Relaxed structures: Pb3ZrTi2O9

One point defect at a time was put into Pb3ZrTi2O9: O vacancy (site 2 of 6); O vacancy (site 5 of 6); O vacancy (site 6 of 6). The perfect cell has 30 atoms. Its lattice was held, and the atoms relaxed.

A neutral O vacancy (site 2 of 6) in Pb3ZrTi2O9 (Pmm2), 30-atom cell, relaxed in PBE (VASP):
29
Lattice="-3.9535 0 -4.6274 3.9535 0 -4.6274 0 -11.7715 0" pbc="T T T"
O 0 -9.844 -6.88
O -1.996 -7.96 -6.879
O 1.996 -7.96 -6.879
O -1.852 -3.783 -6.9
O 1.852 -3.783 -6.9
O -1.909 -0.032 -6.864
O 1.909 -0.032 -6.864
O 0 -5.959 -6.685
Pb 0 -3.546 -5.35
Pb 0 -0.123 -5.363
Pb 0 -8.013 -5.316
O -2.222 -5.879 -4.647
O 2.222 -5.879 -4.647
O -2.045 -9.855 -4.486
O 2.045 -9.855 -4.486
O -2.195 -1.905 -4.461
O 2.195 -1.905 -4.461
Ti -1.969 -9.863 -2.74
Ti 1.969 -9.863 -2.74
Zr -2.015 -5.878 -2.71
Zr 2.015 -5.878 -2.71
Ti -1.88 -1.911 -2.737
Ti 1.88 -1.911 -2.737
O 0 -1.916 -2.396
O 0 -9.917 -2.329
O 0 -5.818 -2.308
Pb 0 -7.893 -0.658
Pb 0 -11.728 -0.613
Pb 0 -3.996 -0.577

A neutral O vacancy (site 6 of 6) in Pb3ZrTi2O9 (Pmm2), 30-atom cell, relaxed in PBE (VASP):
29
Lattice="-3.9535 0 -4.6274 3.9535 0 -4.6274 0 -11.7715 0" pbc="T T T"
O 0.024 -9.906 -7.013
O -0.052 -5.879 -6.956
Zr 1.964 -5.917 -6.942
O -1.975 -3.837 -6.895
O 0.009 -1.936 -6.921
O -1.947 -0.015 -6.877
O 2.008 -0.021 -6.863
Pb 0.031 -11.71 -5.344
Pb -0.2 -3.811 -5.209
Pb -0.443 -7.673 -4.996
O 1.846 -5.908 -4.806
O 2.038 -9.92 -4.534
O -1.97 -9.792 -4.511
O -1.94 -2.007 -4.478
O 1.996 -1.913 -4.515
Ti 2.017 -9.876 -2.789
Zr 1.941 -5.892 -2.831
Ti 2.003 -1.894 -2.771
Ti -2.021 -9.851 -2.737
Ti -1.984 -1.945 -2.71
O -1.84 -7.972 -2.357
O 0.049 -9.902 -2.271
O 1.966 -7.943 -2.311
O -1.927 -3.831 -2.262
O 0.031 -1.937 -2.264
O 0.062 -5.865 -2.072
Pb 0.005 -11.76 -0.716
Pb 0.045 -8.094 -0.651
Pb 0.083 -3.736 -0.652
